Relaxed structures: ZrAuGe2

In ZrAuGe2, every Ge atom was replaced by Ga or Sn. Each began in the structure of ZrAuGe2, and the atoms and the lattice relaxed within its symmetry.

ZrAuGe2 (P4/mmm), relaxed in LDA (GPAW):
{"group": "P4/mmm", "cell": {"a": 4.274, "c": 3.727}, "sites": [["Au", "1c", 0.5, 0.5, 0], ["Ge", "2e", 0, 0.5, 0.5], ["Zr", "1a", 0, 0, 0]]}

ZrAuGe2 (P4/mmm), relaxed in TPSS (VASP):
{"group": "P4/mmm", "cell": {"a": 4.346, "c": 3.781}, "sites": [["Au", "1c", 0.5, 0.5, 0], ["Ge", "2e", 0, 0.5, 0.5], ["Zr", "1a", 0, 0, 0]]}

ZrAuGe2 (P4/mmm), relaxed in TM (VASP):
{"group": "P4/mmm", "cell": {"a": 4.314, "c": 3.737}, "sites": [["Au", "1c", 0.5, 0.5, 0], ["Ge", "2e", 0, 0.5, 0.5], ["Zr", "1a", 0, 0, 0]]}

ZrAuGe2 (P4/mmm), relaxed in HSE06 (VASP):
{"group": "P4/mmm", "cell": {"a": 4.322, "c": 3.815}, "sites": [["Au", "1c", 0.5, 0.5, 0], ["Ge", "2e", 0, 0.5, 0.5], ["Zr", "1a", 0, 0, 0]]}

ZrAuGa2 (P4/mmm), relaxed in LDA (GPAW):
{"group": "P4/mmm", "cell": {"a": 4.133, "c": 3.904}, "sites": [["Au", "1c", 0.5, 0.5, 0], ["Ga", "2e", 0, 0.5, 0.5], ["Zr", "1a", 0, 0, 0]]}

ZrAuGa2 (P4/mmm), relaxed in TM (VASP):
{"group": "P4/mmm", "cell": {"a": 4.176, "c": 3.939}, "sites": [["Au", "1c", 0.5, 0.5, 0], ["Ga", "2e", 0, 0.5, 0.5], ["Zr", "1a", 0, 0, 0]]}

ZrAuSn2 (P4/mmm), relaxed in PBEsol (VASP):
{"group": "P4/mmm", "cell": {"a": 4.54, "c": 4.012}, "sites": [["Au", "1c", 0.5, 0.5, 0], ["Sn", "2e", 0, 0.5, 0.5], ["Zr", "1a", 0, 0, 0]]}

ZrAuSn2 (P4/mmm), relaxed in LDA (GPAW):
{"group": "P4/mmm", "cell": {"a": 4.505, "c": 3.965}, "sites": [["Au", "1c", 0.5, 0.5, 0], ["Sn", "2e", 0, 0.5, 0.5], ["Zr", "1a", 0, 0, 0]]}

ZrAuSn2 (P4/mmm), relaxed in TPSS (VASP):
{"group": "P4/mmm", "cell": {"a": 4.573, "c": 4.042}, "sites": [["Au", "1c", 0.5, 0.5, 0], ["Sn", "2e", 0, 0.5, 0.5], ["Zr", "1a", 0, 0, 0]]}

ZrAuSn2 (P4/mmm), relaxed in TM (VASP):
{"group": "P4/mmm", "cell": {"a": 4.536, "c": 4.02}, "sites": [["Au", "1c", 0.5, 0.5, 0], ["Sn", "2e", 0, 0.5, 0.5], ["Zr", "1a", 0, 0, 0]]}

ZrAuSn2 (P4/mmm), relaxed in HSE06 (VASP):
{"group": "P4/mmm", "cell": {"a": 4.562, "c": 4.06}, "sites": [["Au", "1c", 0.5, 0.5, 0], ["Sn", "2e", 0, 0.5, 0.5], ["Zr", "1a", 0, 0, 0]]}

ZrAuSn2 (P4/mmm), held on the lattice of ZrAuGe2, relaxed in r2SCAN (VASP):
{"group": "P4/mmm", "cell": {"a": 4.339, "c": 3.793}, "sites": [["Au", "1c", 0.5, 0.5, 0], ["Sn", "2e", 0, 0.5, 0.5], ["Zr", "1a", 0, 0, 0]]}

ZrAuSn2 (P4/mmm), held on the lattice of ZrAuGe2, relaxed in PBEsol (VASP):
{"group": "P4/mmm", "cell": {"a": 4.307, "c": 3.755}, "sites": [["Au", "1c", 0.5, 0.5, 0], ["Sn", "2e", 0, 0.5, 0.5], ["Zr", "1a", 0, 0, 0]]}

ZrAuSn2 (P4/mmm), held on the lattice of ZrAuGe2, relaxed in LDA (GPAW):
{"group": "P4/mmm", "cell": {"a": 4.274, "c": 3.727}, "sites": [["Au", "1c", 0.5, 0.5, 0], ["Sn", "2e", 0, 0.5, 0.5], ["Zr", "1a", 0, 0, 0]]}

ZrAuSn2 (P4/mmm), held on the lattice of ZrAuGe2, relaxed in TM (VASP):
{"group": "P4/mmm", "cell": {"a": 4.314, "c": 3.737}, "sites": [["Au", "1c", 0.5, 0.5, 0], ["Sn", "2e", 0, 0.5, 0.5], ["Zr", "1a", 0, 0, 0]]}

ZrAuSn2 (P4/mmm), held on the lattice of ZrAuGe2, relaxed in HSE06 (VASP):
{"group": "P4/mmm", "cell": {"a": 4.322, "c": 3.815}, "sites": [["Au", "1c", 0.5, 0.5, 0], ["Sn", "2e", 0, 0.5, 0.5], ["Zr", "1a", 0, 0, 0]]}
